Relaxed structures: FeCoNi2B4

One point defect at a time was put into FeCoNi2B4: Ni-on-B antisite (site 3 of 4); Fe-on-Ni antisite (site 2 of 2). The perfect cell has 32 atoms. Its lattice was held, and the atoms relaxed.

A neutral Ni-on-B antisite (site 3 of 4) in FeCoNi2B4 (Pm), 32-atom cell, relaxed in LDA:
32
Lattice="-3.8471 0 5.2208 3.86 0 5.2304 -3.8535 5.9544 -0.0048" pbc="T T T"
Fe -2.356 4.362 0.815
Co -0.633 0 1.626
B -2.399 3.001 2.377
Ni 1.362 0 2.468
B -1.466 1.5 2.748
B -1.405 4.451 2.687
Ni -3.376 1.481 3.539
Ni 0.385 1.62 3.632
Ni -3.469 4.335 3.627
Ni -1.424 0 4.264
Ni -1.459 3.05 4.25
Ni 2.484 0 4.455
B 0.524 0 5.038
B -3.388 2.968 5.096
B 0.466 2.986 5.101
B -3.274 0 5.213
B -4.306 1.489 5.452
B -0.456 1.504 5.456
B -4.31 4.45 5.451
B -0.452 4.465 5.457
Fe -2.35 1.592 6.041
Fe 1.446 1.544 6.166
Fe -2.407 4.411 6.161
Co -0.369 0 6.836
Co -4.305 2.952 6.926
Co -0.451 3.003 6.931
B 1.425 0 7.619
B -2.393 2.954 7.602
B -1.398 1.504 7.913
B -1.46 4.454 7.974
Ni -3.37 4.473 8.765
Ni -1.452 2.904 9.476

A neutral Fe-on-Ni antisite (site 2 of 2) in FeCoNi2B4 (Pm), 32-atom cell, relaxed in LDA:
32
Lattice="-3.8471 0 5.2208 3.86 0 5.2304 -3.8535 5.9544 -0.0048" pbc="T T T"
Fe -2.405 4.462 0.929
Co -4.322 5.943 1.688
B 1.447 0.01 2.409
B -2.393 2.969 2.379
B -1.409 1.489 2.743
B -1.448 4.467 2.72
Ni -3.381 1.489 3.545
Fe 0.5 1.489 3.542
Ni -3.383 4.455 3.537
Ni -1.459 2.993 4.282
Ni -5.313 5.938 4.277
Ni -1.443 5.933 4.287
B 0.488 0.012 5.087
B -3.37 2.983 5.108
B 0.488 2.965 5.087
B -7.224 5.948 5.103
B -4.321 1.489 5.444
B -0.454 1.489 5.403
B -4.318 4.473 5.447
B -0.464 4.459 5.452
Fe -2.416 1.489 6.158
Fe 1.459 1.489 6.174
Fe -2.398 4.47 6.154
Co -0.47 0.016 6.914
Co -4.315 2.988 6.913
Co -0.47 2.961 6.914
B 1.466 0.008 7.609
B -2.4 2.967 7.63
B -1.441 4.465 7.945
B -1.467 1.489 7.985
Ni -3.377 4.476 8.762
Ni -1.436 2.998 9.513
